Crystal record: Ta4W4SiCN4 (C222)

Ta4W4SiCN4 was built from Nb4CN2 (I-4m2; itself made from Nb4N3 by substitution) by making a 1 + 1 superlattice of Nb and Ta (001) planes, then replacing 50% of the C by Si in an ordered pattern, then replacing Nb by W.

How was it computed?
Structure relaxed by PBEsol in the program VASP. Also run on that structure: r2SCAN (VASP). Relaxed separately: the machine-learned potential MACE-MPA-0.

Computing times, on virtual CPUs of a shared server
Method | k-points | One run
PBEsol (VASP) | 6×6×5 | 3.9 min on 2 CPUs
r2SCAN (VASP) | 6×6×5 | 2.8 min on 6 CPUs
MACE-MPA-0 | n/a | under 1 s on 1 CPU
One run is the wall time to compute the 14-atom cell from scratch, at fixed geometry with those k-points, plus any analysis of its bands, orbitals and charges, which differs between methods.

A machine-learned potential finds that this structure, once disturbed, distorts and gains at least 58 meV per atom. The density of states is a broadened average over interpolated bands, and can be 20% or more from the value at the Fermi level itself. The formation energy's elemental references include diamond-cubic C.

What does the calculation predict?
Formation energy (eV/atom): PBEsol gives −0.217, MACE-MPA-0 gives −0.295
Volume per atom (Å³): PBEsol gives 12.35, MACE-MPA-0 gives 12.30
Density of states within 0.4 eV of E_F (states/eV per atom): PBEsol gives 0.45, r2SCAN gives 0.40

It has no band gap in PBEsol, and the states at the Fermi level are mainly W d and Ta d.

What is known of its stability?
At 0 K, MACE-MPA-0 finds it unstable, with imaginary vibration at the zone centre (down to 59i cm⁻¹).

Where are the atoms?
The crystal is orthorhombic (C222). Its primitive cell in fractional coordinates:
a, b, c = 5.438, 5.438, 6.244 Å; α, β, γ = 90°, 90°, 69.41°
Si 0 0.5 0.25
C 0.5 0 0.75
N 0.5 0 0.25
N 0 0.5 0.75
N 0 0 0.9972
N 0.5 0.5 0.5028
Ta 0.2717 0.7717 0.25
Ta 0.7525 0.2525 0.75
Ta 0.7283 0.2283 0.25
Ta 0.2475 0.7475 0.75
W 0.7574 0.7813 0.5241
W 0.2813 0.2574 0.9759
W 0.7187 0.7426 0.9759
W 0.2426 0.2187 0.5241